Hexagonal Rb2NbVS4 from first principles

Rb2NbVS4 was modelled from Na2NbVS4 (P-6m2) by replacing Na by Rb.

We optimised the atoms and lattice with plane-wave PBEsol in VASP, keeping the symmetry. We then ran the hybrid HSE06 (VASP) on the result. For comparison we relaxed it with the machine-learned potential SevenNet-0 and r2SCAN (GPAW).

Computing times, on virtual CPUs of a shared Intel Xeon server
Method | k-points | One run
PBEsol (VASP) | 8×8×2 | not given
r2SCAN (GPAW) | 8×8×2 | 6.7 min on 2 CPUs
TM (VASP) | 8×8×2 | not given
r2SCAN0 (VASP) | 5×5×1 | not given
HSE06 (VASP) | 6×6×2 | not given
SevenNet-0 | n/a | under 1 s on 1 CPU
PBEsol+DMFT (w2dynamics) | 14×14×2 | not given
One run is the wall time to compute the 8-atom cell from scratch, at fixed geometry with those k-points, plus any analysis of its bands, orbitals and charges, which differs between methods. Semilocal runs correct the energies, forces and stresses of HSE06 (VASP) for a coarse k-mesh, and a single run's time leaves them out. DMFT's k-points and times are for primitive cells, which can have fewer atoms, and one run covers its bands and all the iterations of its loop.

The formation energy's elemental references include the S8 molecule. The HSE06 k-mesh is coarse, which can put its gap about 0.1 eV off.

The crystal is hexagonal, P-6m2 (No. 187), with a = 3.391 Å, c = 15.860 Å. Its sites are Rb 2g (0, 0, 0.2535); S 2h (1/3, 2/3, 0.0966), 2i (2/3, 1/3, 0.4113); V 1b (0, 0, 1/2); Nb 1a (0, 0, 0).

Band gap (eV): PBEsol gives 0.15, HSE06 gives 0.30, r2SCAN gives 0.12
Formation energy (eV/atom): PBEsol gives −1.116, SevenNet-0 gives −0.988, r2SCAN gives −1.236
Volume per atom (Å³): PBEsol gives 19.74, SevenNet-0 gives 21.18, r2SCAN gives 20.53
Bulk modulus (GPa): PBEsol gives 75, SevenNet-0 gives 60, r2SCAN gives 73
Shear modulus (GPa): PBEsol gives 49, SevenNet-0 gives 34, r2SCAN gives 48
Debye temperature from elasticity (K): PBEsol gives 396, SevenNet-0 gives 335, r2SCAN gives 393
Highest TO phonon at Γ (cm⁻¹): PBEsol gives 428, SevenNet-0 gives 387, r2SCAN gives 413

r2SCAN0 typically makes a semiconductor's gap 0.7 eV too wide. The hybrid r2SCAN0 in the program VASP disagrees on the band gap, giving 1.11 eV. Dynamical mean-field theory (PBEsol+DMFT in w2dynamics; U = 3 eV and J = 0.48 eV on Nb d; U = 4.9 eV and J = 0.64 eV on V d; a static U of 3 eV on S p) describes the paramagnet at 600 K. Such results depend on U and J, and some true Mott insulators stay metals. The paramagnet is a semimetal, or has a gap too narrow to survive at this temperature. It has no large unscreened d moment.

At 0 K, PBEsol finds no imaginary vibration at the zone centre, though SevenNet-0 finds it unstable, with imaginary vibration in a supercell of 32 atoms (down to 35i cm⁻¹).